Relaxed structures: La2Au4AgPb

Biaxial strain was applied to La2Au4AgPb in the (10-10) plane. Positive strain is tensile. Indices refer to the conventional cell of the ordered crystal (R-3m). On the cubic axes of the simpler crystal in which Pb and Ag aren't told apart, (10-10) is of the type {211}. The atoms and the rest of the lattice relaxed, so that the only stress is the imposed one.

La2Au4AgPb (R-3m), -1% biaxial strain in the (10-10) plane, relaxed in PBE (GPAW):
{"group": "C2/m", "cell": {"a": 9.021, "b": 5.081, "c": 8.836, "beta": 109.53}, "sites": [["Ag", "2a", 0, 0, 0], ["Au", "4i", 0.1191, 0.5, 0.8844], ["Au", "4i", 0.1193, 0, 0.3587], ["La", "4i", 0.2457, 0, 0.7477], ["Pb", "2d", 0, 0.5, 0.5]]}

La2Au4AgPb (R-3m), -2% biaxial strain in the (10-10) plane, relaxed in PBE (GPAW):
{"group": "C2/m", "cell": {"a": 9.215, "b": 5.03, "c": 8.713, "beta": 108.95}, "sites": [["Ag", "2a", 0, 0, 0], ["Au", "4i", 0.0996, 0.5, 0.8801], ["Au", "4i", 0.1223, 0, 0.3587], ["La", "4i", 0.2377, 0, 0.7504], ["Pb", "2d", 0, 0.5, 0.5]]}

La2Au4AgPb (R-3m), -3% biaxial strain in the (10-10) plane, relaxed in PBE (GPAW):
{"group": "C2/m", "cell": {"a": 9.386, "b": 4.979, "c": 8.651, "beta": 109.47}, "sites": [["Ag", "2a", 0, 0, 0], ["Au", "4i", 0.0913, 0.5, 0.8766], ["Au", "4i", 0.1231, 0, 0.3591], ["La", "4i", 0.2345, 0, 0.7527], ["Pb", "2d", 0, 0.5, 0.5]]}

La2Au4AgPb (R-3m), -3% biaxial strain in the (10-10) plane, other dimensions held, relaxed in PBE (GPAW):
{"group": "C2/m", "cell": {"a": 8.89, "b": 4.979, "c": 8.68, "beta": 109.96}, "sites": [["Ag", "2a", 0, 0, 0], ["Au", "4i", 0.1186, 0, 0.359], ["Au", "4i", 0.1206, 0.5, 0.884], ["La", "4i", 0.2465, 0, 0.7471], ["Pb", "2d", 0, 0.5, 0.5]]}
